Relaxed structures: Al3BNP3

Hydrostatic pressure was applied to Al3BNP3. The atoms and the lattice relaxed at each pressure.

Al3BNP3 (Cm), relaxed in SOGGA (VASP):
{"group": "Cm", "cell": {"a": 11.666, "b": 3.474, "c": 6.136, "beta": 98.97}, "sites": [["Al", "2a", 0.2456, 0.5, 0.2629], ["Al", "2a", 0.2769, 0, 0.728], ["Al", "2a", 0.4896, 0.5, 0.9511], ["B", "2a", 0.4919, 0, 0.5538], ["N", "2a", 0.4431, 0, 0.7823], ["P", "2a", 0.165, 0.5, 0.5719], ["P", "2a", 0.1902, 0, 0.0372], ["P", "2a", 0.4477, 0.5, 0.3629]]}

Al3BNP3 (Cm), relaxed in optB88-vdW (CP2K):
{"group": "Cm", "cell": {"a": 11.725, "b": 3.533, "c": 6.214, "beta": 99.12}, "sites": [["Al", "2a", 0.2449, 0.5, 0.2624], ["Al", "2a", 0.2747, 0, 0.7343], ["Al", "2a", 0.4908, 0.5, 0.9501], ["B", "2a", 0.4929, 0, 0.5506], ["N", "2a", 0.4419, 0, 0.7795], ["P", "2a", 0.1682, 0.5, 0.5727], ["P", "2a", 0.1906, 0, 0.0431], ["P", "2a", 0.4461, 0.5, 0.3573]]}

Al3BNP3 (Cm), at 2 GPa, relaxed in HSE06 (our DFT code):
{"group": "Cm", "cell": {"a": 11.624, "b": 3.472, "c": 6.123, "beta": 98.92}, "sites": [["Al", "2a", 0.2456, 0.5, 0.2622], ["Al", "2a", 0.2763, 0, 0.731], ["Al", "2a", 0.49, 0.5, 0.9503], ["B", "2a", 0.4922, 0, 0.5524], ["N", "2a", 0.4425, 0, 0.7821], ["P", "2a", 0.1665, 0.5, 0.5721], ["P", "2a", 0.1899, 0, 0.0395], ["P", "2a", 0.447, 0.5, 0.3603]]}

Al3BNP3 (Cm), at 2 GPa, relaxed in PBEsol (our DFT code):
{"group": "Cm", "cell": {"a": 11.627, "b": 3.466, "c": 6.113, "beta": 98.97}, "sites": [["Al", "2a", 0.2457, 0.5, 0.2624], ["Al", "2a", 0.2767, 0, 0.7286], ["Al", "2a", 0.4895, 0.5, 0.9521], ["B", "2a", 0.4921, 0, 0.5533], ["N", "2a", 0.443, 0, 0.7824], ["P", "2a", 0.1654, 0.5, 0.5718], ["P", "2a", 0.19, 0, 0.0376], ["P", "2a", 0.4476, 0.5, 0.3618]]}

Al3BNP3 (Cm), at 2 GPa, relaxed in r2SCAN (our DFT code):
{"group": "Cm", "cell": {"a": 11.64, "b": 3.484, "c": 6.137, "beta": 98.98}, "sites": [["Al", "2a", 0.2455, 0.5, 0.262], ["Al", "2a", 0.2759, 0, 0.7324], ["Al", "2a", 0.4901, 0.5, 0.9503], ["B", "2a", 0.4925, 0, 0.5519], ["N", "2a", 0.4423, 0, 0.782], ["P", "2a", 0.1673, 0.5, 0.5722], ["P", "2a", 0.1897, 0, 0.0405], ["P", "2a", 0.4467, 0.5, 0.3586]]}

Al3BNP3 (Cm), at 2 GPa, relaxed in SOGGA (VASP):
{"group": "Cm", "cell": {"a": 11.617, "b": 3.451, "c": 6.092, "beta": 98.95}, "sites": [["Al", "2a", 0.2458, 0.5, 0.2624], ["Al", "2a", 0.2773, 0, 0.7266], ["Al", "2a", 0.4892, 0.5, 0.9531], ["B", "2a", 0.4919, 0, 0.554], ["N", "2a", 0.4433, 0, 0.7839], ["P", "2a", 0.1646, 0.5, 0.5715], ["P", "2a", 0.19, 0, 0.0356], ["P", "2a", 0.4479, 0.5, 0.3629]]}

Al3BNP3 (Cm), at 2 GPa, relaxed in optB88-vdW (CP2K):
{"group": "Cm", "cell": {"a": 11.671, "b": 3.507, "c": 6.17, "beta": 99.11}, "sites": [["Al", "2a", 0.2451, 0.5, 0.2622], ["Al", "2a", 0.275, 0, 0.7337], ["Al", "2a", 0.4904, 0.5, 0.9514], ["B", "2a", 0.493, 0, 0.5502], ["N", "2a", 0.442, 0, 0.7807], ["P", "2a", 0.1679, 0.5, 0.5725], ["P", "2a", 0.1903, 0, 0.0422], ["P", "2a", 0.4463, 0.5, 0.357]]}

Al3BNP3 (Cm), at 4 GPa, relaxed in HSE06 (our DFT code):
{"group": "Cm", "cell": {"a": 11.577, "b": 3.451, "c": 6.085, "beta": 98.9}, "sites": [["Al", "2a", 0.2457, 0.5, 0.262], ["Al", "2a", 0.2766, 0, 0.7302], ["Al", "2a", 0.4897, 0.5, 0.9516], ["B", "2a", 0.4922, 0, 0.5524], ["N", "2a", 0.4426, 0, 0.7832], ["P", "2a", 0.1662, 0.5, 0.5719], ["P", "2a", 0.1897, 0, 0.0386], ["P", "2a", 0.4472, 0.5, 0.3601]]}

Al3BNP3 (Cm), at 4 GPa, relaxed in PBEsol (our DFT code):
{"group": "Cm", "cell": {"a": 11.581, "b": 3.444, "c": 6.072, "beta": 98.95}, "sites": [["Al", "2a", 0.2458, 0.5, 0.2621], ["Al", "2a", 0.2771, 0, 0.7274], ["Al", "2a", 0.4892, 0.5, 0.9537], ["B", "2a", 0.4921, 0, 0.5534], ["N", "2a", 0.4432, 0, 0.7839], ["P", "2a", 0.1651, 0.5, 0.5715], ["P", "2a", 0.1898, 0, 0.0362], ["P", "2a", 0.4478, 0.5, 0.3617]]}

Al3BNP3 (Cm), at 4 GPa, relaxed in r2SCAN (our DFT code):
{"group": "Cm", "cell": {"a": 11.59, "b": 3.462, "c": 6.099, "beta": 98.96}, "sites": [["Al", "2a", 0.2457, 0.5, 0.2619], ["Al", "2a", 0.2761, 0, 0.7317], ["Al", "2a", 0.4897, 0.5, 0.9515], ["B", "2a", 0.4925, 0, 0.5516], ["N", "2a", 0.4424, 0, 0.783], ["P", "2a", 0.167, 0.5, 0.572], ["P", "2a", 0.1895, 0, 0.0397], ["P", "2a", 0.447, 0.5, 0.3585]]}

Al3BNP3 (Cm), at 4 GPa, relaxed in SOGGA (VASP):
{"group": "Cm", "cell": {"a": 11.577, "b": 3.421, "c": 6.055, "beta": 98.86}, "sites": [["Al", "2a", 0.246, 0.5, 0.262], ["Al", "2a", 0.278, 0, 0.7252], ["Al", "2a", 0.4888, 0.5, 0.9553], ["B", "2a", 0.4918, 0, 0.5544], ["N", "2a", 0.4436, 0, 0.7856], ["P", "2a", 0.1641, 0.5, 0.5708], ["P", "2a", 0.1896, 0, 0.0335], ["P", "2a", 0.4481, 0.5, 0.3631]]}

Al3BNP3 (Cm), at 4 GPa, relaxed in optB88-vdW (CP2K):
{"group": "Cm", "cell": {"a": 11.618, "b": 3.484, "c": 6.129, "beta": 99.1}, "sites": [["Al", "2a", 0.2452, 0.5, 0.2622], ["Al", "2a", 0.2753, 0, 0.7332], ["Al", "2a", 0.49, 0.5, 0.9524], ["B", "2a", 0.493, 0, 0.5498], ["N", "2a", 0.4422, 0, 0.7817], ["P", "2a", 0.1676, 0.5, 0.5725], ["P", "2a", 0.19, 0, 0.0415], ["P", "2a", 0.4466, 0.5, 0.3567]]}

Al3BNP3 (Cm), at 6 GPa, relaxed in HSE06 (our DFT code):
{"group": "Cm", "cell": {"a": 11.533, "b": 3.431, "c": 6.051, "beta": 98.88}, "sites": [["Al", "2a", 0.2459, 0.5, 0.2617], ["Al", "2a", 0.2769, 0, 0.7294], ["Al", "2a", 0.4894, 0.5, 0.9528], ["B", "2a", 0.4922, 0, 0.5524], ["N", "2a", 0.4428, 0, 0.7843], ["P", "2a", 0.166, 0.5, 0.5716], ["P", "2a", 0.1895, 0, 0.0376], ["P", "2a", 0.4474, 0.5, 0.3601]]}

Al3BNP3 (Cm), at 6 GPa, relaxed in PBEsol (our DFT code):
{"group": "Cm", "cell": {"a": 11.537, "b": 3.423, "c": 6.035, "beta": 98.95}, "sites": [["Al", "2a", 0.2459, 0.5, 0.2616], ["Al", "2a", 0.2775, 0, 0.7261], ["Al", "2a", 0.4888, 0.5, 0.9554], ["B", "2a", 0.4921, 0, 0.5537], ["N", "2a", 0.4435, 0, 0.7853], ["P", "2a", 0.1647, 0.5, 0.5711], ["P", "2a", 0.1896, 0, 0.0348], ["P", "2a", 0.4479, 0.5, 0.362]]}

Al3BNP3 (Cm), at 6 GPa, relaxed in r2SCAN (our DFT code):
{"group": "Cm", "cell": {"a": 11.545, "b": 3.442, "c": 6.064, "beta": 98.94}, "sites": [["Al", "2a", 0.2459, 0.5, 0.2618], ["Al", "2a", 0.2764, 0, 0.731], ["Al", "2a", 0.4894, 0.5, 0.9526], ["B", "2a", 0.4925, 0, 0.5515], ["N", "2a", 0.4426, 0, 0.784], ["P", "2a", 0.1667, 0.5, 0.5719], ["P", "2a", 0.1893, 0, 0.0389], ["P", "2a", 0.4472, 0.5, 0.3584]]}

Al3BNP3 (Cm), at 6 GPa, relaxed in SOGGA (VASP):
{"group": "Cm", "cell": {"a": 11.54, "b": 3.393, "c": 6.02, "beta": 98.76}, "sites": [["Al", "2a", 0.2463, 0.5, 0.2616], ["Al", "2a", 0.2787, 0, 0.7238], ["Al", "2a", 0.4884, 0.5, 0.9573], ["B", "2a", 0.4917, 0, 0.5549], ["N", "2a", 0.4439, 0, 0.7873], ["P", "2a", 0.1635, 0.5, 0.5701], ["P", "2a", 0.1892, 0, 0.0315], ["P", "2a", 0.4482, 0.5, 0.3636]]}

Al3BNP3 (Cm), at 6 GPa, relaxed in optB88-vdW (CP2K):
{"group": "Cm", "cell": {"a": 11.569, "b": 3.462, "c": 6.093, "beta": 99.09}, "sites": [["Al", "2a", 0.2454, 0.5, 0.262], ["Al", "2a", 0.2757, 0, 0.7325], ["Al", "2a", 0.4897, 0.5, 0.9534], ["B", "2a", 0.493, 0, 0.5497], ["N", "2a", 0.4424, 0, 0.7828], ["P", "2a", 0.1673, 0.5, 0.5722], ["P", "2a", 0.1898, 0, 0.0405], ["P", "2a", 0.4468, 0.5, 0.3567]]}
